Relaxed structures: Sc4BiSe3

One point defect at a time was put into Sc4BiSe3: Bi-on-Se antisite (site 1 of 2); Sc-on-Bi antisite; Se interstitial. The perfect cell has 32 atoms. Its lattice was held, and the atoms relaxed.

A neutral Bi-on-Se antisite (site 1 of 2) in Sc4BiSe3 (Pmmm), 32-atom cell, relaxed in r2SCAN:
{"group": "Fmmm", "cell": {"a": 11.271, "b": 15.781, "c": 15.904}, "sites": [["Bi", "4b", 0, 0, 0.5], ["Bi", "8c", 0, 0.25, 0.25], ["Bi", "8i", 0, 0, 0.2514], ["Sc", "8d", 0.25, 0, 0.25], ["Sc", "8e", 0.25, 0.25, 0], ["Sc", "8f", 0.25, 0.25, 0.25], ["Sc", "8g", 0.2377, 0, 0], ["Sc", "16m", 0, 0.1232, 0.1144], ["Sc", "16m", 0, 0.1314, 0.3811], ["Se", "4a", 0, 0, 0], ["Se", "8h", 0, 0.2482, 0], ["Se", "32p", 0.2493, 0.1254, 0.1238]]}

A neutral Bi-on-Se antisite (site 1 of 2) in Sc4BiSe3 (Pmmm), 32-atom cell, relaxed in PBEsol:
{"group": "Fmmm", "cell": {"a": 11.136, "b": 15.561, "c": 15.745}, "sites": [["Bi", "4b", 0, 0, 0.5], ["Bi", "8c", 0, 0.25, 0.25], ["Bi", "8i", 0, 0, 0.2523], ["Sc", "8d", 0.25, 0, 0.25], ["Sc", "8e", 0.25, 0.25, 0], ["Sc", "8f", 0.25, 0.25, 0.25], ["Sc", "8g", 0.2373, 0, 0], ["Sc", "16m", 0, 0.123, 0.1141], ["Sc", "16m", 0, 0.1324, 0.382], ["Se", "4a", 0, 0, 0], ["Se", "8h", 0, 0.2474, 0], ["Se", "32p", 0.2495, 0.1253, 0.1241]]}

A neutral Sc-on-Bi antisite in Sc4BiSe3 (Pmmm), 32-atom cell, relaxed in r2SCAN:
32
Lattice="-7.8905 5.6356 0 7.8905 5.6356 0 0 5.6356 -7.9518" pbc="T T T"
Sc 0.083 7.9 -7.941
Sc -3.875 8.477 -7.941
Sc 3.883 8.513 -7.941
Bi -0.05 10.949 -7.941
Bi -4.168 11.325 -7.941
Bi 3.901 11.321 -7.941
Sc -0.41 13.752 -7.941
Sc 0.849 16.248 -7.941
Sc -1.632 5.589 -6.176
Se -6.103 8.677 -6.067
Se -2.002 8.447 -5.911
Se 1.943 8.652 -5.916
Sc -2.073 11.311 -5.85
Se 5.792 8.444 -5.839
Sc 1.907 11.506 -5.793
Sc 1.989 6.011 -5.479
Se 4.056 11.254 -4.127
Sc -4.11 8.422 -4.036
Sc 0.015 8.424 -3.956
Se -0.108 11.262 -4.014
Sc 0.015 14.06 -3.974
Se -0.108 5.627 -3.916
Sc 3.781 8.422 -3.894
Se 4.056 5.619 -3.803
Sc -5.902 6.011 -2.451
Sc -2.073 5.675 -2.08
Sc 1.907 5.87 -2.137
Se -2.099 8.444 -2.091
Se 1.943 3.016 -2.014
Se 5.888 8.447 -2.019
Se 1.788 8.677 -1.863
Sc -1.632 11.224 -1.754

A neutral Sc-on-Bi antisite in Sc4BiSe3 (Pmmm), 32-atom cell, relaxed in PBEsol:
32
Lattice="-7.7803 5.5678 0 7.7803 5.5678 0 0 5.5678 -7.8726" pbc="T T T"
Sc 0.073 7.757 -7.862
Sc -3.785 8.384 -7.862
Sc 3.885 8.408 -7.862
Bi -0.071 10.731 -7.862
Bi -4.134 11.184 -7.862
Bi 3.847 11.187 -7.862
Sc -0.337 13.504 -7.862
Sc 0.764 15.998 -7.862
Se -5.997 8.565 -6.011
Sc -1.75 5.564 -5.948
Se -1.946 8.366 -5.868
Se 1.915 8.518 -5.863
Se 5.741 8.372 -5.816
Sc -2.046 11.21 -5.757
Sc 1.873 11.339 -5.753
Sc 1.978 5.881 -5.435
Se 3.981 11.158 -4.095
Sc -3.981 8.363 -3.972
Se -0.085 11.148 -3.979
Se -0.085 5.58 -3.872
Sc -0.021 8.35 -3.909
Sc 7.76 8.35 -3.942
Sc 3.799 8.363 -3.879
Se 3.981 5.59 -3.756
Sc -5.802 5.881 -2.415
Sc -2.046 5.642 -2.094
Sc 1.873 5.771 -2.098
Se -1.946 2.799 -1.983
Se 1.915 2.95 -1.988
Se -2.039 8.372 -2.035
Sc -1.75 11.132 -1.902
Se 1.783 8.565 -1.84

A neutral Se interstitial in Sc4BiSe3 (Pmmm), 32-atom cell, relaxed in r2SCAN:
33
Lattice="-7.8905 5.6356 0 7.8905 5.6356 0 0 5.6356 -7.9518" pbc="T T T"
Bi 3.903 11.157 -7.881
Bi 0.002 16.793 -7.881
Sc -3.966 8.356 -7.646
Sc -0.02 8.356 -7.646
Se -1.993 13.882 -6.3
Se 2.001 8.481 -5.966
Se 1.903 14.116 -5.966
Sc 2.075 5.671 -5.878
Sc 1.83 11.306 -5.878
Se -1.993 8.395 -5.751
Sc -1.993 11.212 -5.822
Sc 5.898 10.931 -5.698
Sc 3.776 8.239 -4.103
Sc 0.128 13.875 -4.103
Se 3.956 5.646 -3.974
Se -4.133 5.967 -4.05
Se 0.147 5.967 -4.05
Sc -4.068 8.634 -3.959
Sc 0.082 8.634 -3.959
Se -0.052 11.281 -3.974
Se 5.898 9.479 -3.496
Sc -1.993 6.07 -2.312
Sc 1.996 5.653 -2.146
Sc -1.993 11.168 -2.112
Sc 1.909 11.289 -2.146
Se 1.83 2.826 -2.011
Se 2.075 8.461 -2.011
Se -1.993 8.59 -2.046
Se 5.898 7.929 -1.23
Bi -3.878 5.519 -0.138
Bi -0.107 5.519 -0.138
Sc -4.046 8.356 -0.132
Sc 0.06 8.356 -0.132

A neutral Se interstitial in Sc4BiSe3 (Pmmm), 32-atom cell, relaxed in PBEsol:
33
Lattice="-7.7803 5.5678 0 7.7803 5.5678 0 0 5.5678 -7.8726" pbc="T T T"
Bi 3.884 11.024 -7.827
Bi -0.034 16.592 -7.827
Sc -3.937 8.258 -7.52
Sc 0.006 8.258 -7.52
Se -1.965 13.713 -6.178
Sc 2.047 5.616 -5.861
Se 1.992 8.39 -5.897
Sc 1.803 11.184 -5.861
Se 1.858 13.958 -5.897
Se -1.965 8.26 -5.666
Sc -1.965 11.055 -5.744
Sc 5.815 10.773 -5.618
Sc 3.759 8.141 -4.085
Sc 0.091 13.709 -4.085
Se -4.078 5.851 -4.037
Se 0.147 5.851 -4.037
Se -3.906 11.131 -3.959
Se -0.024 11.131 -3.959
Sc -4.029 8.508 -3.908
Sc 0.099 8.508 -3.908
Se -1.965 3.791 -3.316
Sc -1.965 6.096 -2.373
Sc -1.965 11.071 -2.176
Sc 1.962 5.598 -2.132
Sc 1.888 11.166 -2.132
Se 1.771 2.798 -1.978
Se 2.079 8.366 -1.978
Se -1.965 8.552 -2.004
Se -1.965 2.266 -1.166
Bi -3.774 5.437 -0.176
Bi -0.156 5.437 -0.176
Sc -4.009 8.244 -0.117
Sc 0.079 8.244 -0.117
